Relaxed structures: Sc3AlN4

Hydrostatic pressure was applied to Sc3AlN4. The atoms and the lattice relaxed at each pressure.

Sc3AlN4 (Pm-3m), relaxed in SOGGA11 (VASP):
{"group": "Pm-3m", "cell": {"a": 4.418}, "sites": [["Al", "1a", 0, 0, 0], ["N", "1b", 0.5, 0.5, 0.5], ["N", "3d", 0, 0, 0.5], ["Sc", "3c", 0, 0.5, 0.5]]}

Sc3AlN4 (Pm-3m), relaxed in WC (ABINIT):
{"group": "Pm-3m", "cell": {"a": 4.396}, "sites": [["Al", "1a", 0, 0, 0], ["N", "1b", 0.5, 0.5, 0.5], ["N", "3d", 0, 0, 0.5], ["Sc", "3c", 0, 0.5, 0.5]]}

Sc3AlN4 (Pm-3m), at 5 GPa, relaxed in r2SCAN (VASP):
{"group": "Pm-3m", "cell": {"a": 4.39}, "sites": [["Al", "1a", 0, 0, 0], ["N", "1b", 0.5, 0.5, 0.5], ["N", "3d", 0, 0, 0.5], ["Sc", "3c", 0, 0.5, 0.5]]}

Sc3AlN4 (Pm-3m), at 5 GPa, relaxed in PBEsol (Quantum ESPRESSO):
{"group": "Pm-3m", "cell": {"a": 4.356}, "sites": [["Al", "1a", 0, 0, 0], ["N", "1b", 0.5, 0.5, 0.5], ["N", "3d", 0, 0, 0.5], ["Sc", "3c", 0, 0.5, 0.5]]}

Sc3AlN4 (Pm-3m), at 5 GPa, relaxed in SOGGA11 (VASP):
{"group": "Pm-3m", "cell": {"a": 4.383}, "sites": [["Al", "1a", 0, 0, 0], ["N", "1b", 0.5, 0.5, 0.5], ["N", "3d", 0, 0, 0.5], ["Sc", "3c", 0, 0.5, 0.5]]}

Sc3AlN4 (Pm-3m), at 5 GPa, relaxed in WC (ABINIT):
{"group": "Pm-3m", "cell": {"a": 4.364}, "sites": [["Al", "1a", 0, 0, 0], ["N", "1b", 0.5, 0.5, 0.5], ["N", "3d", 0, 0, 0.5], ["Sc", "3c", 0, 0.5, 0.5]]}

Sc3AlN4 (Pm-3m), at 10 GPa, relaxed in r2SCAN (VASP):
{"group": "Pm-3m", "cell": {"a": 4.36}, "sites": [["Al", "1a", 0, 0, 0], ["N", "1b", 0.5, 0.5, 0.5], ["N", "3d", 0, 0, 0.5], ["Sc", "3c", 0, 0.5, 0.5]]}

Sc3AlN4 (Pm-3m), at 10 GPa, relaxed in PBEsol (Quantum ESPRESSO):
{"group": "Pm-3m", "cell": {"a": 4.327}, "sites": [["Al", "1a", 0, 0, 0], ["N", "1b", 0.5, 0.5, 0.5], ["N", "3d", 0, 0, 0.5], ["Sc", "3c", 0, 0.5, 0.5]]}

Sc3AlN4 (Pm-3m), at 10 GPa, relaxed in SOGGA11 (VASP):
{"group": "Pm-3m", "cell": {"a": 4.353}, "sites": [["Al", "1a", 0, 0, 0], ["N", "1b", 0.5, 0.5, 0.5], ["N", "3d", 0, 0, 0.5], ["Sc", "3c", 0, 0.5, 0.5]]}

Sc3AlN4 (Pm-3m), at 10 GPa, relaxed in WC (ABINIT):
{"group": "Pm-3m", "cell": {"a": 4.335}, "sites": [["Al", "1a", 0, 0, 0], ["N", "1b", 0.5, 0.5, 0.5], ["N", "3d", 0, 0, 0.5], ["Sc", "3c", 0, 0.5, 0.5]]}

Sc3AlN4 (Pm-3m), at 15 GPa, relaxed in r2SCAN (VASP):
{"group": "Pm-3m", "cell": {"a": 4.333}, "sites": [["Al", "1a", 0, 0, 0], ["N", "1b", 0.5, 0.5, 0.5], ["N", "3d", 0, 0, 0.5], ["Sc", "3c", 0, 0.5, 0.5]]}

Sc3AlN4 (Pm-3m), at 15 GPa, relaxed in PBEsol (Quantum ESPRESSO):
{"group": "Pm-3m", "cell": {"a": 4.3}, "sites": [["Al", "1a", 0, 0, 0], ["N", "1b", 0.5, 0.5, 0.5], ["N", "3d", 0, 0, 0.5], ["Sc", "3c", 0, 0.5, 0.5]]}

Sc3AlN4 (Pm-3m), at 15 GPa, relaxed in SOGGA11 (VASP):
{"group": "Pm-3m", "cell": {"a": 4.326}, "sites": [["Al", "1a", 0, 0, 0], ["N", "1b", 0.5, 0.5, 0.5], ["N", "3d", 0, 0, 0.5], ["Sc", "3c", 0, 0.5, 0.5]]}

Sc3AlN4 (Pm-3m), at 15 GPa, relaxed in WC (ABINIT):
{"group": "Pm-3m", "cell": {"a": 4.308}, "sites": [["Al", "1a", 0, 0, 0], ["N", "1b", 0.5, 0.5, 0.5], ["N", "3d", 0, 0, 0.5], ["Sc", "3c", 0, 0.5, 0.5]]}

Sc3AlN4 (Pm-3m), at 20 GPa, relaxed in r2SCAN (VASP):
{"group": "Pm-3m", "cell": {"a": 4.308}, "sites": [["Al", "1a", 0, 0, 0], ["N", "1b", 0.5, 0.5, 0.5], ["N", "3d", 0, 0, 0.5], ["Sc", "3c", 0, 0.5, 0.5]]}

Sc3AlN4 (Pm-3m), at 20 GPa, relaxed in PBEsol (Quantum ESPRESSO):
{"group": "Pm-3m", "cell": {"a": 4.275}, "sites": [["Al", "1a", 0, 0, 0], ["N", "1b", 0.5, 0.5, 0.5], ["N", "3d", 0, 0, 0.5], ["Sc", "3c", 0, 0.5, 0.5]]}

Sc3AlN4 (Pm-3m), at 20 GPa, relaxed in SOGGA11 (VASP):
{"group": "Pm-3m", "cell": {"a": 4.3}, "sites": [["Al", "1a", 0, 0, 0], ["N", "1b", 0.5, 0.5, 0.5], ["N", "3d", 0, 0, 0.5], ["Sc", "3c", 0, 0.5, 0.5]]}

Sc3AlN4 (Pm-3m), at 20 GPa, relaxed in WC (ABINIT):
{"group": "Pm-3m", "cell": {"a": 4.283}, "sites": [["Al", "1a", 0, 0, 0], ["N", "1b", 0.5, 0.5, 0.5], ["N", "3d", 0, 0, 0.5], ["Sc", "3c", 0, 0.5, 0.5]]}
